Relaxed structures: Cd2Zn5S6Se

One point defect at a time was put into Cd2Zn5S6Se: S vacancy (site 5 of 6); Se-on-Zn antisite (site 1 of 5); Zn-on-Cd antisite (next to 4 S). The perfect cell has 42 atoms. Its lattice was held, and the atoms relaxed.

Cd2Zn5S6Se (R3m), relaxed in HSE06 (our DFT code):
{"group": "R3m", "cell": {"a": 3.939, "c": 68.42}, "sites": [["Cd", "3a", 0, 0, 0.4281], ["Cd", "3a", 0, 0, 0.5745], ["S", "3a", 0, 0, 0.0349], ["S", "3a", 0, 0, 0.177], ["S", "3a", 0, 0, 0.3232], ["S", "3a", 0, 0, 0.4652], ["S", "3a", 0, 0, 0.6114], ["S", "3a", 0, 0, 0.7465], ["Se", "3a", 0, 0, 0.8902], ["Zn", "3a", 0, 0, 0.0006], ["Zn", "3a", 0, 0, 0.1427], ["Zn", "3a", 0, 0, 0.2889], ["Zn", "3a", 0, 0, 0.7123], ["Zn", "3a", 0, 0, 0.8543]]}

Cd2Zn5S6Se (started in R3m), relaxed in SG4 (VASP):
{"group": "Cm", "cell": {"a": 6.732, "b": 3.887, "c": 22.707, "beta": 95.67}, "sites": [["Cd", "2a", 0.074, 0.5, 0.7246], ["Cd", "2a", 0.4289, 0, 0.2848], ["S", "2a", 0.0355, 0, 0.1046], ["S", "2a", 0.1107, 0.5, 0.8352], ["S", "2a", 0.177, 0, 0.5308], ["S", "2a", 0.2468, 0.5, 0.2385], ["S", "2a", 0.3232, 0, 0.97], ["S", "2a", 0.466, 0, 0.3959], ["Se", "2a", 0.3891, 0.5, 0.6697], ["Zn", "2a", 0.0006, 0, 0.002], ["Zn", "2a", 0.1435, 0, 0.4281], ["Zn", "2a", 0.2128, 0.5, 0.1363], ["Zn", "2a", 0.2879, 0, 0.8673], ["Zn", "2a", 0.3541, 0.5, 0.5623]]}

Cd2Zn5S6Se (R3m), relaxed in r2SCAN+rVV10 (our DFT code):
{"group": "R3m", "cell": {"a": 3.894, "c": 67.999}, "sites": [["Cd", "3a", 0, 0, 0.4252], ["Cd", "3a", 0, 0, 0.5717], ["S", "3a", 0, 0, 0.2538], ["S", "3a", 0, 0, 0.3883], ["S", "3a", 0, 0, 0.5347], ["S", "3a", 0, 0, 0.6767], ["S", "3a", 0, 0, 0.823], ["S", "3a", 0, 0, 0.9652], ["Se", "3a", 0, 0, 0.1101], ["Zn", "3a", 0, 0, 0.1458], ["Zn", "3a", 0, 0, 0.2879], ["Zn", "3a", 0, 0, 0.7109], ["Zn", "3a", 0, 0, 0.8572], ["Zn", "3a", 0, 0, 0.9993]]}

A neutral S vacancy (site 5 of 6) in Cd2Zn5S6Se (R3m), 42-atom cell, relaxed in HSE06 (our DFT code):
41
Lattice="-5.9078 3.4109 0 0 -6.8217 0 1.9693 1.137 22.8066" pbc="T T T"
Zn -2.075 -3.472 0.007
Zn -3.993 -0.078 0.07
Zn -0.095 -0.008 0.07
S -0.078 -2.319 0.763
S -4.01 -2.356 0.868
S -2.076 1.116 0.868
Zn -0.44 -2.528 3.014
Zn -3.948 -2.386 3.254
Zn -2.071 1.184 3.254
S -0.027 -4.604 3.918
S -2.032 -1.132 3.918
Cd -3.744 2.386 5.442
Cd 0.086 -4.483 6.553
Cd -1.87 -1.095 6.553
Se 0.337 -0.078 7.331
Se -3.838 0.33 7.331
Se -2.082 -3.476 7.431
Zn 0.126 0.026 9.81
Zn -3.853 0.096 9.81
Zn -1.914 -3.379 9.876
S -3.864 -2.193 10.612
S 0.067 -2.235 10.615
S -1.862 1.161 10.612
Zn -3.893 -2.231 12.966
Zn 0.05 -2.245 12.969
Zn -1.909 1.155 12.966
S -3.887 2.303 13.744
S 0.044 -4.518 13.767
S -1.922 -1.113 13.767
Cd -0.011 -4.551 16.313
Cd -1.977 -1.145 16.313
Cd -3.947 2.269 16.29
S -1.989 -3.422 17.378
S -3.949 -0.003 17.371
S -0.007 -0.007 17.371
Zn -2.028 -3.445 19.726
Zn -3.98 -0.029 19.717
Zn -0.046 -0.021 19.717
S -3.994 -2.296 20.514
S -0.055 -2.305 20.476
S -2.016 1.1 20.514

A neutral S vacancy (site 5 of 6) in Cd2Zn5S6Se (R3m), 42-atom cell, relaxed in PBEsol (our DFT code):
41
Lattice="-5.8299 3.3659 0 0 -6.7318 0 1.9433 1.122 22.5718" pbc="T T T"
Zn -1.937 -3.362 0.065
Zn -3.885 -0.017 0.07
Zn -0.014 0.01 0.07
S -3.888 -2.273 0.849
S 0.02 -2.232 0.837
S -1.969 1.135 0.849
Zn -0.083 -2.292 3.153
Zn -3.884 -2.208 3.177
Zn -1.911 1.106 3.177
S 0.002 -4.492 3.908
S -1.946 -1.118 3.908
Cd -3.872 2.252 5.227
Cd 0.003 -4.484 6.519
Cd -1.939 -1.121 6.519
Se -2.213 -3.521 7.275
Se 0.281 -0.157 7.263
Se -3.882 0.322 7.263
Zn -1.977 -3.386 9.715
Zn -3.884 0.046 9.708
Zn 0.042 -0.021 9.708
S -0.024 -2.258 10.484
S -3.885 -2.209 10.483
S -1.912 1.107 10.483
Zn -3.886 -2.232 12.817
Zn -0.008 -2.248 12.817
Zn -1.933 1.116 12.817
S 0 -4.487 13.609
S -1.942 -1.122 13.609
S -3.885 2.245 13.581
Cd -0.002 -4.486 16.133
Cd -1.943 -1.125 16.133
Cd -3.884 2.245 16.107
S -1.949 -3.369 17.219
S -3.887 0.006 17.208
S 0.005 -0.003 17.208
Zn -1.946 -3.368 19.542
Zn -3.887 0.001 19.529
Zn 0.001 -0.001 19.529
S -3.892 -2.24 20.309
S 0.002 -2.243 20.306
S -1.943 1.115 20.309

A neutral S vacancy (site 5 of 6) in Cd2Zn5S6Se (R3m), 42-atom cell, relaxed in r2SCAN (our DFT code):
41
Lattice="-5.8697 3.3889 0 0 -6.7778 0 1.9566 1.1296 22.7422" pbc="T T T"
Zn -2.066 -3.452 0.015
Zn -3.967 -0.082 0.081
Zn -0.098 -0.006 0.081
S -0.078 -2.304 0.762
S -3.987 -2.346 0.88
S -2.068 1.109 0.88
Zn -0.449 -2.519 2.997
Zn -3.925 -2.396 3.258
Zn -2.081 1.188 3.258
S -0.031 -4.579 3.901
S -2.024 -1.126 3.901
Cd -3.717 2.372 5.382
Cd 0.09 -4.444 6.523
Cd -1.847 -1.089 6.523
Se 0.351 -0.076 7.309
Se -3.803 0.342 7.309
Se -2.075 -3.457 7.413
Zn -1.895 -3.354 9.841
Zn 0.13 0.029 9.773
Zn -3.823 0.098 9.773
S -3.835 -2.175 10.574
S 0.071 -2.218 10.577
S -1.844 1.155 10.574
Zn -3.864 -2.213 12.915
Zn 0.053 -2.229 12.918
Zn -1.892 1.149 12.915
S 0.048 -4.486 13.714
S -1.905 -1.104 13.714
S -3.858 2.291 13.687
Cd -3.924 2.253 16.232
Cd -0.014 -4.522 16.259
Cd -1.967 -1.14 16.259
S -3.925 -0.003 17.345
S -0.008 -0.009 17.345
S -1.979 -3.402 17.355
Zn -2.018 -3.425 19.688
Zn -3.957 -0.03 19.676
Zn -0.048 -0.023 19.676
S -0.057 -2.292 20.433
S -3.972 -2.281 20.472
S -2.005 1.09 20.472

A neutral S vacancy (site 5 of 6) in Cd2Zn5S6Se (R3m), 42-atom cell, relaxed in SG4 (VASP):
41
Lattice="-5.8298 3.3658 0 0 -6.7317 0 1.9433 1.1219 22.5963" pbc="T T T"
Zn -2.051 -3.428 0.022
Zn -3.942 -0.086 0.086
Zn -0.102 -0.005 0.086
S -0.078 -2.289 0.759
S -3.961 -2.331 0.877
S -2.056 1.101 0.877
Zn -0.452 -2.505 2.99
Zn -3.892 -2.389 3.237
Zn -2.071 1.189 3.237
S -0.028 -4.558 3.892
S -2.018 -1.111 3.892
Cd -3.694 2.355 5.311
Cd 0.077 -4.42 6.493
Cd -1.846 -1.089 6.493
Se 0.37 -0.098 7.25
Se -3.787 0.369 7.25
Se -2.1 -3.456 7.37
Zn 0.134 0.031 9.706
Zn -3.793 0.101 9.706
Zn -1.876 -3.327 9.786
S -3.805 -2.153 10.499
S 0.076 -2.2 10.505
S -1.824 1.147 10.499
Zn -3.834 -2.192 12.831
Zn 0.057 -2.211 12.836
Zn -1.873 1.141 12.831
S 0.051 -4.453 13.624
S -1.887 -1.095 13.624
S -3.825 2.279 13.592
Cd -3.892 2.241 16.117
Cd -0.011 -4.488 16.152
Cd -1.949 -1.131 16.152
S -1.963 -3.377 17.244
S -3.894 0.002 17.232
S -0.002 -0.008 17.232
Zn -2.007 -3.403 19.568
Zn -3.933 -0.031 19.553
Zn -0.05 -0.024 19.553
S -3.947 -2.267 20.342
S -0.058 -2.277 20.301
S -1.993 1.081 20.342

A neutral S vacancy (site 5 of 6) in Cd2Zn5S6Se (R3m), 42-atom cell, relaxed in r2SCAN+rVV10 (our DFT code):
41
Lattice="-5.8417 3.3727 0 0 -6.7454 0 1.9472 1.1242 22.6665" pbc="T T T"
Zn -2.05 -3.432 0.021
Zn -3.945 -0.082 0.087
Zn -0.096 -0.002 0.087
S -0.071 -2.289 0.766
S -3.964 -2.334 0.884
S -2.057 1.107 0.884
Zn -0.419 -2.491 3.002
Zn -3.905 -2.41 3.254
Zn -2.093 1.196 3.254
S -0.03 -4.561 3.888
S -2.018 -1.118 3.888
Cd -3.718 2.351 5.358
Cd 0.082 -4.424 6.49
Cd -1.843 -1.09 6.49
Se 0.349 -0.079 7.28
Se -3.789 0.342 7.28
Se -2.078 -3.448 7.385
Zn 0.128 0.029 9.735
Zn -3.805 0.097 9.735
Zn -1.886 -3.337 9.803
S -3.817 -2.163 10.533
S 0.071 -2.208 10.537
S -1.834 1.149 10.533
Zn -3.844 -2.201 12.868
Zn 0.054 -2.217 12.872
Zn -1.881 1.144 12.868
S -3.837 2.282 13.636
S 0.049 -4.464 13.666
S -1.894 -1.098 13.666
Cd -0.015 -4.5 16.201
Cd -1.957 -1.136 16.201
Cd -3.904 2.243 16.171
S -1.97 -3.386 17.303
S -3.906 -0.001 17.29
S -0.007 -0.009 17.29
Zn -2.008 -3.408 19.63
Zn -3.936 -0.029 19.614
Zn -0.046 -0.022 19.614
S -3.952 -2.268 20.41
S -0.054 -2.28 20.369
S -1.993 1.084 20.41

A neutral Se-on-Zn antisite (site 1 of 5) in Cd2Zn5S6Se (R3m), 42-atom cell, relaxed in HSE06 (our DFT code):
42
Lattice="-5.9078 3.4109 0 0 -6.8217 0 1.9693 1.137 22.8066" pbc="T T T"
S -1.857 -5.62 0.771
S -3.934 -2.488 0.766
S -0.183 -2.163 0.766
Zn -1.861 1.199 3.04
Zn -3.861 -2.23 3.119
Zn 0.077 -2.229 3.119
S 0.098 -4.491 3.843
S -1.9 -1.086 3.816
S -3.86 2.309 3.816
Cd -1.924 -1.106 6.327
Cd -3.889 2.298 6.327
Cd 0.057 -4.515 6.354
Se -1.926 -3.38 7.533
Se -3.882 0.033 7.547
Se 0.048 0.022 7.533
Zn -1.948 -3.397 9.975
Zn -3.915 0.013 9.985
Zn 0.023 0.012 9.975
S -3.917 -2.262 10.703
S 0.021 -2.261 10.703
S -1.947 1.15 10.701
Zn -3.929 -2.27 13.037
Zn 0.008 -2.267 13.037
Zn -1.964 1.14 13.034
S 0.003 -4.546 13.767
S -1.961 -1.133 13.779
S -3.931 2.279 13.779
Cd -0.042 -4.572 16.282
Cd -1.987 -1.154 16.301
Cd -3.962 2.267 16.301
S -1.992 -3.424 17.331
S -3.979 -0.023 17.279
S -0.022 -0.013 17.331
Zn -4.017 -0.045 19.604
Zn -1.974 -3.342 19.662
Zn 0.058 -0.039 19.662
S -2.003 1.117 20.217
S -3.945 -2.277 20.416
S -0.006 -2.277 20.416
Se -2.613 0.765 22.517
Zn 1.908 -5.615 22.787
Zn 0.03 -2.362 22.787

A neutral Se-on-Zn antisite (site 1 of 5) in Cd2Zn5S6Se (R3m), 42-atom cell, relaxed in PBEsol (our DFT code):
42
Lattice="-5.8299 3.3659 0 0 -6.7318 0 1.9433 1.122 22.5718" pbc="T T T"
S -1.884 1.156 0.747
S -3.892 -2.483 0.771
S -0.209 -2.129 0.771
Zn -1.838 1.183 2.998
Zn -3.81 -2.202 3.086
Zn 0.075 -2.199 3.086
S 0.091 -4.436 3.786
S -1.876 -1.068 3.765
S -3.806 2.275 3.765
Cd -1.901 -1.092 6.247
Cd -3.839 2.266 6.247
Cd 0.055 -4.456 6.27
Se -1.902 -3.337 7.469
Se -3.833 0.031 7.484
Se 0.046 0.021 7.469
Zn -1.921 -3.352 9.884
Zn -3.864 0.013 9.894
Zn 0.023 0.012 9.884
S -3.865 -2.232 10.596
S 0.021 -2.231 10.596
S -1.921 1.135 10.593
Zn -3.874 -2.239 12.906
Zn 0.01 -2.236 12.906
Zn -1.936 1.126 12.901
S 0.006 -4.484 13.617
S -1.933 -1.116 13.629
S -3.876 2.25 13.629
Cd -0.038 -4.51 16.105
Cd -1.959 -1.132 16.125
Cd -3.903 2.236 16.125
S -3.925 -0.022 17.119
S -1.961 -3.373 17.163
S -0.015 -0.011 17.163
Zn -3.945 -0.034 19.421
Zn -1.932 -3.294 19.464
Zn 0.068 -0.026 19.464
S -1.951 1.118 19.983
S -3.878 -2.241 20.214
S 0.007 -2.238 20.214
Se -2.597 0.744 22.288
Zn 1.869 -5.538 22.547
Zn 0.025 -2.344 22.547

A neutral Se-on-Zn antisite (site 1 of 5) in Cd2Zn5S6Se (R3m), 42-atom cell, relaxed in r2SCAN (our DFT code):
42
Lattice="-5.8697 3.3889 0 0 -6.7778 0 1.9566 1.1296 22.7422" pbc="T T T"
S -1.856 -5.59 0.767
S -3.916 -2.494 0.774
S -0.205 -2.144 0.774
Zn -1.851 1.19 3.023
Zn -3.837 -2.218 3.104
Zn 0.074 -2.214 3.104
S 0.095 -4.464 3.818
S -1.89 -1.078 3.794
S -3.835 2.291 3.794
Cd 0.055 -4.487 6.324
Cd -1.915 -1.1 6.3
Cd -3.867 2.28 6.3
Se -1.916 -3.36 7.529
Se -3.86 0.031 7.545
Se 0.045 0.021 7.529
Zn -1.934 -3.375 9.954
Zn -3.89 0.013 9.966
Zn 0.023 0.012 9.954
S -3.891 -2.248 10.676
S 0.021 -2.246 10.676
S -1.933 1.143 10.673
Zn -3.9 -2.254 12.995
Zn 0.011 -2.251 12.995
Zn -1.948 1.135 12.99
S 0.007 -4.515 13.716
S -1.945 -1.123 13.728
S -3.902 2.266 13.728
Cd -0.043 -4.543 16.226
Cd -1.973 -1.141 16.245
Cd -3.931 2.25 16.245
S -1.976 -3.396 17.298
S -3.955 -0.024 17.25
S -0.016 -0.014 17.298
Zn -1.952 -3.316 19.612
Zn -3.982 -0.04 19.562
Zn 0.066 -0.033 19.612
S -1.972 1.121 20.136
S -3.911 -2.261 20.368
S 0 -2.257 20.368
Se -2.604 0.756 22.449
Zn 1.886 -5.585 22.719
Zn 0.019 -2.352 22.719

A neutral Se-on-Zn antisite (site 1 of 5) in Cd2Zn5S6Se (R3m), 42-atom cell, relaxed in SG4 (VASP):
42
Lattice="-5.8298 3.3658 0 0 -6.7317 0 1.9433 1.1219 22.5963" pbc="T T T"
S -1.897 1.148 0.745
S -3.885 -2.477 0.766
S -0.201 -2.126 0.766
Zn -1.827 1.189 2.996
Zn -3.804 -2.198 3.082
Zn 0.081 -2.195 3.082
S 0.098 -4.431 3.785
S -1.869 -1.063 3.759
S -3.799 2.279 3.759
Cd -1.898 -1.091 6.245
Cd -3.837 2.267 6.245
Cd 0.058 -4.454 6.274
Se -1.901 -3.335 7.483
Se -3.829 0.033 7.498
Se 0.048 0.021 7.483
Zn -1.929 -3.356 9.899
Zn -3.871 0.009 9.91
Zn 0.016 0.008 9.899
S -3.871 -2.236 10.609
S 0.015 -2.234 10.609
S -1.927 1.132 10.606
Zn -3.876 -2.24 12.919
Zn 0.008 -2.236 12.919
Zn -1.938 1.125 12.914
S 0.004 -4.485 13.628
S -1.934 -1.117 13.642
S -3.878 2.249 13.642
Cd -0.042 -4.512 16.119
Cd -1.961 -1.134 16.142
Cd -3.906 2.234 16.142
S -3.929 -0.025 17.145
S -1.963 -3.375 17.192
S -0.018 -0.012 17.192
Zn -3.947 -0.035 19.448
Zn -1.931 -3.292 19.494
Zn 0.07 -0.026 19.494
S -1.953 1.116 20.008
S -3.877 -2.241 20.241
S 0.008 -2.237 20.241
Se -2.604 0.74 22.305
Zn 1.87 -5.524 22.573
Zn 0.037 -2.35 22.573

A neutral Se-on-Zn antisite (site 1 of 5) in Cd2Zn5S6Se (R3m), 42-atom cell, relaxed in r2SCAN+rVV10 (our DFT code):
42
Lattice="-5.8417 3.3727 0 0 -6.7454 0 1.9472 1.1242 22.6665" pbc="T T T"
S -1.869 -5.576 0.758
S -3.9 -2.488 0.775
S -0.21 -2.133 0.775
Zn -1.841 1.186 3.01
Zn -3.814 -2.203 3.094
Zn 0.079 -2.201 3.094
S 0.096 -4.442 3.801
S -1.877 -1.069 3.781
S -3.812 2.282 3.781
Cd 0.055 -4.465 6.295
Cd -1.906 -1.094 6.275
Cd -3.847 2.269 6.275
Se -1.905 -3.344 7.508
Se -3.842 0.03 7.523
Se 0.046 0.022 7.508
Zn -1.925 -3.359 9.923
Zn -3.872 0.013 9.935
Zn 0.023 0.012 9.923
S -3.872 -2.237 10.641
S 0.021 -2.235 10.641
S -1.924 1.137 10.638
Zn -1.939 1.129 12.948
Zn -3.881 -2.243 12.953
Zn 0.011 -2.239 12.953
S 0.007 -4.493 13.669
S -1.936 -1.118 13.682
S -3.883 2.255 13.682
Cd -0.047 -4.524 16.167
Cd -1.965 -1.136 16.188
Cd -3.914 2.239 16.188
S -1.968 -3.38 17.245
S -3.939 -0.026 17.193
S -0.017 -0.015 17.245
Zn -3.958 -0.037 19.497
Zn -1.938 -3.299 19.551
Zn 0.068 -0.029 19.551
S -1.957 1.119 20.069
S -3.888 -2.247 20.302
S 0.005 -2.244 20.302
Se -2.598 0.748 22.376
Zn 1.871 -5.558 22.642
Zn 0.016 -2.346 22.642

A neutral Zn-on-Cd antisite (next to 4 S) in Cd2Zn5S6Se (R3m), 42-atom cell, relaxed in HSE06 (our DFT code):
42
Lattice="-5.9078 3.4109 0 0 -6.8217 0 1.9693 1.137 22.8066" pbc="T T T"
S -3.938 -2.274 0.669
S 0.001 -2.273 0.658
S -1.969 1.137 0.669
Zn -3.938 -2.275 3.026
Zn 0.001 -2.273 3.019
Zn -1.97 1.138 3.026
S 0 -4.547 3.776
S -1.968 -1.137 3.776
S -3.939 2.273 3.782
Cd -0.001 -4.547 6.313
Cd -1.969 -1.138 6.313
Cd -3.94 2.273 6.323
Se -1.967 -3.41 7.536
Se -3.938 -0.004 7.536
Se -0.004 0.002 7.536
Zn -1.965 -3.409 10.005
Zn -3.939 -0.006 10.005
Zn -0.005 0.002 10.005
S -3.939 -2.285 10.746
S 0.009 -2.269 10.746
S -1.979 1.142 10.746
Zn -3.939 -2.299 13.106
Zn 0.021 -2.262 13.105
Zn -1.991 1.149 13.106
S 0 -4.548 13.805
S -1.969 -1.137 13.805
S -3.939 2.274 13.965
Cd 0 -4.548 16.337
Cd -1.969 -1.137 16.337
Zn -3.938 2.274 16.364
S -2.073 -3.47 17.265
S 0.104 -0.06 17.265
S -3.938 0.12 17.265
Zn -1.989 -3.422 19.617
Zn -3.938 0.024 19.617
Zn 0.021 -0.011 19.617
S -3.938 -2.257 20.364
S -0.014 -2.282 20.364
S -1.955 1.129 20.364
Zn -3.938 -2.269 22.722
Zn -0.003 -2.276 22.722
Zn -1.965 1.135 22.722

A neutral Zn-on-Cd antisite (next to 4 S) in Cd2Zn5S6Se (R3m), 42-atom cell, relaxed in PBEsol (our DFT code):
42
Lattice="-5.8299 3.3659 0 0 -6.7318 0 1.9433 1.122 22.5718" pbc="T T T"
S 0 -2.244 0.645
S -3.886 -2.244 0.657
S -1.944 1.122 0.657
Zn -3.886 -2.245 2.987
Zn 0.002 -2.243 2.978
Zn -1.944 1.123 2.987
S 0 -4.486 3.723
S -1.942 -1.123 3.723
S -3.888 2.243 3.73
Cd 0 -4.487 6.23
Cd -1.942 -1.123 6.23
Cd -3.888 2.243 6.242
Se -1.94 -3.364 7.474
Se -3.886 -0.005 7.474
Se -0.004 0.003 7.474
Zn -1.937 -3.363 9.913
Zn -3.887 -0.007 9.913
Zn -0.006 0.003 9.913
S -3.887 -2.256 10.643
S 0.01 -2.238 10.642
S -1.954 1.128 10.643
Zn -3.887 -2.271 12.975
Zn 0.024 -2.23 12.975
Zn -1.967 1.136 12.975
S 0 -4.488 13.658
S -1.943 -1.122 13.658
S -3.887 2.244 13.828
Cd 0 -4.488 16.164
Cd -1.943 -1.122 16.164
Zn -3.887 2.244 16.192
S -2.05 -3.428 17.097
S 0.107 -0.062 17.097
S -3.887 0.123 17.097
Zn -1.963 -3.377 19.42
Zn -3.887 0.022 19.419
Zn 0.019 -0.011 19.419
S -0.015 -2.252 20.155
S -3.887 -2.227 20.155
S -1.929 1.113 20.155
Zn -3.887 -2.239 22.486
Zn -0.004 -2.246 22.486
Zn -1.939 1.119 22.486

A neutral Zn-on-Cd antisite (next to 4 S) in Cd2Zn5S6Se (R3m), 42-atom cell, relaxed in r2SCAN (our DFT code):
42
Lattice="-5.8697 3.3889 0 0 -6.7778 0 1.9566 1.1296 22.7422" pbc="T T T"
S 0 -2.259 0.649
S -3.913 -2.26 0.661
S -1.957 1.13 0.661
Zn -3.913 -2.261 3.004
Zn 0.001 -2.259 2.995
Zn -1.958 1.13 3.004
S 0 -4.517 3.748
S -1.955 -1.13 3.748
S -3.914 2.259 3.755
Cd 0 -4.517 6.283
Cd -1.955 -1.13 6.283
Cd -3.914 2.259 6.294
Se -1.954 -3.387 7.533
Se -3.912 -0.005 7.533
Se -0.003 0.003 7.533
Zn -1.951 -3.386 9.986
Zn -3.913 -0.007 9.986
Zn -0.006 0.003 9.986
S -3.913 -2.272 10.724
S 0.011 -2.253 10.724
S -1.967 1.136 10.724
Zn -3.913 -2.287 13.069
Zn 0.024 -2.245 13.069
Zn -1.981 1.144 13.069
S 0 -4.518 13.758
S -1.957 -1.13 13.758
S -3.913 2.259 13.935
Cd 0 -4.518 16.285
Cd -1.957 -1.13 16.285
Zn -3.913 2.259 16.321
S -2.066 -3.452 17.23
S 0.109 -0.063 17.23
S -3.913 0.126 17.23
Zn -1.977 -3.401 19.566
Zn -3.913 0.024 19.566
Zn 0.02 -0.012 19.566
S -0.015 -2.268 20.309
S -3.913 -2.242 20.309
S -1.942 1.121 20.309
Zn -3.913 -2.254 22.653
Zn -0.004 -2.262 22.653
Zn -1.952 1.127 22.653

A neutral Zn-on-Cd antisite (next to 4 S) in Cd2Zn5S6Se (R3m), 42-atom cell, relaxed in SG4 (VASP):
42
Lattice="-5.8298 3.3658 0 0 -6.7317 0 1.9433 1.1219 22.5963" pbc="T T T"
S 0.003 -2.242 0.641
S -3.884 -2.243 0.654
S -1.941 1.124 0.654
Zn -3.891 -2.249 2.985
Zn -0.003 -2.246 2.975
Zn -1.95 1.12 2.985
S -0.004 -4.489 3.719
S -1.946 -1.125 3.719
S -3.892 2.241 3.727
Cd -0.004 -4.488 6.231
Cd -1.946 -1.125 6.231
Cd -3.891 2.241 6.243
Se -1.944 -3.366 7.488
Se -3.889 -0.007 7.488
Se -0.007 0.002 7.488
Zn -1.936 -3.362 9.929
Zn -3.885 -0.007 9.929
Zn -0.006 0.005 9.929
S -3.886 -2.256 10.658
S 0.011 -2.237 10.657
S -1.953 1.129 10.658
Zn -3.884 -2.273 12.991
Zn 0.026 -2.229 12.99
Zn -1.967 1.139 12.991
S 0.002 -4.487 13.67
S -1.942 -1.121 13.67
S -3.886 2.244 13.846
Cd 0.001 -4.487 16.18
Cd -1.942 -1.122 16.18
Zn -3.887 2.244 16.21
S -2.052 -3.429 17.12
S 0.11 -0.062 17.121
S -3.885 0.126 17.121
Zn -1.961 -3.376 19.443
Zn -3.884 0.024 19.444
Zn 0.022 -0.01 19.444
S -0.013 -2.251 20.178
S -3.884 -2.225 20.178
S -1.926 1.114 20.178
Zn -3.883 -2.237 22.509
Zn -0.001 -2.244 22.509
Zn -1.935 1.121 22.509

A neutral Zn-on-Cd antisite (next to 4 S) in Cd2Zn5S6Se (R3m), 42-atom cell, relaxed in r2SCAN+rVV10 (our DFT code):
42
Lattice="-5.8417 3.3727 0 0 -6.7454 0 1.9472 1.1242 22.6665" pbc="T T T"
S 0 -2.248 0.646
S -3.895 -2.249 0.659
S -1.948 1.124 0.659
Zn -3.895 -2.25 2.993
Zn 0.001 -2.248 2.984
Zn -1.949 1.125 2.993
S 0 -4.495 3.734
S -1.946 -1.125 3.734
S -3.896 2.248 3.742
Cd 0 -4.495 6.256
Cd -1.946 -1.125 6.256
Cd -3.895 2.248 6.269
Se -1.944 -3.371 7.512
Se -3.893 -0.005 7.512
Se -0.004 0.003 7.512
Zn -1.94 -3.369 9.954
Zn -3.894 -0.008 9.954
Zn -0.007 0.004 9.954
S -3.894 -2.262 10.689
S 0.012 -2.242 10.689
S -1.959 1.131 10.689
Zn -3.894 -2.278 13.026
Zn 0.026 -2.234 13.026
Zn -1.973 1.139 13.026
S 0 -4.497 13.711
S -1.947 -1.124 13.711
S -3.894 2.249 13.891
Cd 0 -4.497 16.227
Cd -1.947 -1.124 16.227
Zn -3.895 2.248 16.265
S -2.056 -3.436 17.175
S 0.109 -0.063 17.175
S -3.895 0.126 17.175
Zn -1.967 -3.384 19.503
Zn -3.895 0.022 19.502
Zn 0.019 -0.011 19.502
S -0.015 -2.257 20.242
S -3.895 -2.231 20.242
S -1.933 1.115 20.242
Zn -0.004 -2.251 22.578
Zn -3.895 -2.243 22.578
Zn -1.943 1.121 22.578
